Relaxed structures: TaV4WC6

Biaxial strain was applied to TaV4WC6 in the (0001) plane. Positive strain is tensile. The atoms and the rest of the lattice relaxed, so that the only stress is the imposed one.

TaV4WC6 (P-6), relaxed in r2SCAN (VASP):
{"group": "P-6", "cell": {"a": 5.01, "c": 5.45}, "sites": [["C", "6l", 0.0028, 0.6609, 0.2468], ["Ta", "1b", 0, 0, 0.5], ["V", "1a", 0, 0, 0], ["V", "1c", "1/3", "2/3", 0], ["V", "1d", "1/3", "2/3", 0.5], ["V", "1f", "2/3", "1/3", 0.5], ["W", "1e", "2/3", "1/3", 0]]}

TaV4WC6 (P-6), -1.6% biaxial strain in the (0001) plane, relaxed in r2SCAN (VASP):
{"group": "P-6", "cell": {"a": 4.93, "c": 5.49}, "sites": [["C", "6l", 0.0036, 0.6611, 0.2469], ["Ta", "1b", 0, 0, 0.5], ["V", "1a", 0, 0, 0], ["V", "1c", "1/3", "2/3", 0], ["V", "1d", "1/3", "2/3", 0.5], ["V", "1f", "2/3", "1/3", 0.5], ["W", "1e", "2/3", "1/3", 0]]}

TaV4WC6 (P-6), -1.6% biaxial strain in the (0001) plane, relaxed in PBEsol (VASP):
{"group": "P-6", "cell": {"a": 4.884, "c": 5.492}, "sites": [["C", "6l", 0.0044, 0.6612, 0.2469], ["Ta", "1b", 0, 0, 0.5], ["V", "1a", 0, 0, 0], ["V", "1c", "1/3", "2/3", 0], ["V", "1d", "1/3", "2/3", 0.5], ["V", "1f", "2/3", "1/3", 0.5], ["W", "1e", "2/3", "1/3", 0]]}

TaV4WC6 (P-6), -0.8% biaxial strain in the (0001) plane, relaxed in r2SCAN (VASP):
{"group": "P-6", "cell": {"a": 4.97, "c": 5.469}, "sites": [["C", "6l", 0.0032, 0.661, 0.2469], ["Ta", "1b", 0, 0, 0.5], ["V", "1a", 0, 0, 0], ["V", "1c", "1/3", "2/3", 0], ["V", "1d", "1/3", "2/3", 0.5], ["V", "1f", "2/3", "1/3", 0.5], ["W", "1e", "2/3", "1/3", 0]]}

TaV4WC6 (P-6), -0.8% biaxial strain in the (0001) plane, relaxed in PBEsol (VASP):
{"group": "P-6", "cell": {"a": 4.923, "c": 5.466}, "sites": [["C", "6l", 0.0041, 0.6611, 0.2468], ["Ta", "1b", 0, 0, 0.5], ["V", "1a", 0, 0, 0], ["V", "1c", "1/3", "2/3", 0], ["V", "1d", "1/3", "2/3", 0.5], ["V", "1f", "2/3", "1/3", 0.5], ["W", "1e", "2/3", "1/3", 0]]}

TaV4WC6 (P-6), +0.8% biaxial strain in the (0001) plane, relaxed in r2SCAN (VASP):
{"group": "P-6", "cell": {"a": 5.05, "c": 5.432}, "sites": [["C", "6l", 0.0024, 0.6608, 0.2468], ["Ta", "1b", 0, 0, 0.5], ["V", "1a", 0, 0, 0], ["V", "1c", "1/3", "2/3", 0], ["V", "1d", "1/3", "2/3", 0.5], ["V", "1f", "2/3", "1/3", 0.5], ["W", "1e", "2/3", "1/3", 0]]}

TaV4WC6 (P-6), +0.8% biaxial strain in the (0001) plane, relaxed in PBEsol (VASP):
{"group": "P-6", "cell": {"a": 5.003, "c": 5.424}, "sites": [["C", "6l", 0.0033, 0.6608, 0.2467], ["Ta", "1b", 0, 0, 0.5], ["V", "1a", 0, 0, 0], ["V", "1c", "1/3", "2/3", 0], ["V", "1d", "1/3", "2/3", 0.5], ["V", "1f", "2/3", "1/3", 0.5], ["W", "1e", "2/3", "1/3", 0]]}

TaV4WC6 (P-6), +1.6% biaxial strain in the (0001) plane, relaxed in r2SCAN (VASP):
{"group": "P-6", "cell": {"a": 5.09, "c": 5.414}, "sites": [["C", "6l", 0.002, 0.6606, 0.2468], ["Ta", "1b", 0, 0, 0.5], ["V", "1a", 0, 0, 0], ["V", "1c", "1/3", "2/3", 0], ["V", "1d", "1/3", "2/3", 0.5], ["V", "1f", "2/3", "1/3", 0.5], ["W", "1e", "2/3", "1/3", 0]]}

TaV4WC6 (P-6), +1.6% biaxial strain in the (0001) plane, relaxed in PBEsol (VASP):
{"group": "P-6", "cell": {"a": 5.043, "c": 5.407}, "sites": [["C", "6l", 0.003, 0.6607, 0.2467], ["Ta", "1b", 0, 0, 0.5], ["V", "1a", 0, 0, 0], ["V", "1c", "1/3", "2/3", 0], ["V", "1d", "1/3", "2/3", 0.5], ["V", "1f", "2/3", "1/3", 0.5], ["W", "1e", "2/3", "1/3", 0]]}

TaV4WC6 (P-6), +1.6% biaxial strain in the (0001) plane, other dimensions held, relaxed in r2SCAN (VASP):
{"group": "P-6", "cell": {"a": 5.09, "c": 5.451}, "sites": [["C", "6l", 0.0018, 0.6607, 0.2467], ["Ta", "1b", 0, 0, 0.5], ["V", "1a", 0, 0, 0], ["V", "1c", "1/3", "2/3", 0], ["V", "1d", "1/3", "2/3", 0.5], ["V", "1f", "2/3", "1/3", 0.5], ["W", "1e", "2/3", "1/3", 0]]}

TaV4WC6 (P-6), +1.6% biaxial strain in the (0001) plane, other dimensions held, relaxed in PBEsol (VASP):
{"group": "P-6", "cell": {"a": 5.043, "c": 5.444}, "sites": [["C", "6l", 0.0027, 0.6607, 0.2466], ["Ta", "1b", 0, 0, 0.5], ["V", "1a", 0, 0, 0], ["V", "1c", "1/3", "2/3", 0], ["V", "1d", "1/3", "2/3", 0.5], ["V", "1f", "2/3", "1/3", 0.5], ["W", "1e", "2/3", "1/3", 0]]}
